Crystal record: Al3AsS3 (R3m)

This crystal was derived from Tl3AsS3 (R3m) by replacing Tl by Al.

Structure relaxed by PBEsol in the program VASP. Relaxed separately: the machine-learned potential MACE-MPA-0.

Computing times, on virtual CPUs of a shared server
Method | k-points | One run
PBEsol (VASP) | 7×7×7 | not given
rSCAN (GPAW) | 7×7×7 | 2 min on 2 CPUs
MACE-MPA-0 | n/a | under 1 s on 1 CPU
One run is the wall time to compute the 7-atom cell from scratch, at fixed geometry with those k-points, plus any analysis of its bands, orbitals and charges, which differs between methods.

The cell's proportions changed by 39% as it relaxed. A machine-learned potential finds that this structure, once disturbed, distorts and gains at least 216 meV per atom. The density of states is a broadened average over interpolated bands, and can be 20% or more from the value at the Fermi level itself. PBEsol: This metal's shear constants change too much with the k-mesh or smearing to give. The formation energy's elemental references include the S8 molecule.

Property | Method and value
Formation energy (eV/atom) | PBEsol gives −0.122, MACE-MPA-0 gives −0.229
Volume per atom (Å³) | PBEsol gives 19.00, MACE-MPA-0 gives 20.49
Bulk modulus (GPa) | PBEsol gives 44, MACE-MPA-0 gives 35
Density of states at E_F (states/eV per atom) | PBEsol gives 0.42

It has no band gap in PBEsol.

At 0 K, MACE-MPA-0 finds no imaginary vibration in a supercell of 56 atoms.

The crystal is trigonal (R3m). Its primitive cell in POSCAR format:
Al3AsS3
1.0
2.6202 2.2098 3.8276
2.6202 -4.4197 0
2.6202 2.2098 -3.8276
S As Al
3 1 3
Direct
0.9278 0.4006 0.4006
0.4006 0.4006 0.9278
0.4006 0.9278 0.4006
0.4292 0.4292 0.4292
0.6955 0.0606 0.0606
0.0606 0.0606 0.6955
0.0606 0.6955 0.0606